Crystal record: GdPt3In5Ga (Pmmn)

The starting structure is that of CeNi3In6 (Pmmn), with Ce replaced by Gd, the In on one of its sites replaced by Ga, and Ni replaced by Pt.

VASP relaxed the atoms and the lattice in PBE+U, with PBE PAW potentials (Ga_d, In_d, Gd, Pt), a 520 eV cutoff, Gaussian smearing of 0.1 eV, U = 6 eV on Gd f and 6×3×2 k-points along the computed cell's own vectors. The spins are collinear and spin–orbit coupling is left out, so no moment has an orbital part. An atom's moment is the part within a sphere round it, so the atoms' moments needn't add up to the cell's. In a test, a search of spin orders like the one below ended with antiparallel spins for three in four known antiferromagnets, and with parallel ones for seven in eight ferromagnets.

Computing times, on virtual CPUs of a shared Intel Xeon server
Method | k-points | Work | Runs | Total CPU time
PBE+U (VASP) | 6×3×2 | 1 cell of 20 atoms, relaxed | 3 | 5.4 h
A total includes any relaxation, mostly from another method's geometry, and further runs for band edges, spin states, other properties or references, whose cells and meshes can differ.

The PBE+U formation energy is against the pure elements, each relaxed by the same method, and has no fitted corrections. In a test on known compounds, such values lay typically 0.05 eV per atom from measured enthalpies, and over 0.18 in one case of ten. It doesn't show whether the crystal is stable against other compounds.

The crystal is orthorhombic (Pmmn). Its 20-atom cell in JSON:
{"lattice_angstrom": [[4.5222, 0.0, 0.0], [0.0, 7.9285, 0.0], [0.0, 0.0, 12.1056]], "species": ["Ga", "Ga", "In", "In", "In", "In", "In", "In", "In", "In", "In", "In", "Gd", "Gd", "Pt", "Pt", "Pt", "Pt", "Pt", "Pt"], "fractional": [[0.0, 0.5, 0.2534], [0.5, 0.0, 0.7466], [0.5, 0.5, 0.0005], [0.0, 0.0, 0.9995], [0.5, 0.7029, 0.4132], [0.5, 0.2971, 0.4132], [0.0, 0.7971, 0.5868], [0.0, 0.2029, 0.5868], [0.5, 0.8099, 0.173], [0.5, 0.1901, 0.173], [0.0, 0.6901, 0.827], [0.0, 0.3099, 0.827], [0.5, 0.5, 0.6732], [0.0, 0.0, 0.3268], [0.5, 0.0, 0.5403], [0.0, 0.5, 0.4597], [0.5, 0.816, 0.9159], [0.5, 0.184, 0.9159], [0.0, 0.684, 0.0841], [0.0, 0.316, 0.0841]]}

Spin moments in μB, in the same order of atoms:
PBE+U: 0.00 0.00 0.00 0.00 −0.01 −0.01 −0.01 −0.01 −0.01 −0.01 −0.01 −0.01 6.94 6.94 −0.01 −0.01 0.00 0.00 0.00 0.00

Net spin moment of the 20-atom cell: PBE+U gives 14.44 μB
Formation energy: PBE+U gives −0.510 eV/atom
Volume: PBE+U gives 21.70 Å³ per atom

In PBE+U the state given has parallel spins, and no gap or one of under 0.1 eV. Its spins started with sizes of 7 μB on Gd. The crystal was first relaxed from a start with parallel spins, and one other pattern of signs was then tried at that geometry. The first state is the one given. The other had antiparallel spins that cancel, and lay within 1 meV per atom of Gd of it, above or below. So small a difference leaves the true order open. The relaxation kept the symmetry of the atoms and their starting spins. Any distortions of under 0.02 Å were then averaged out.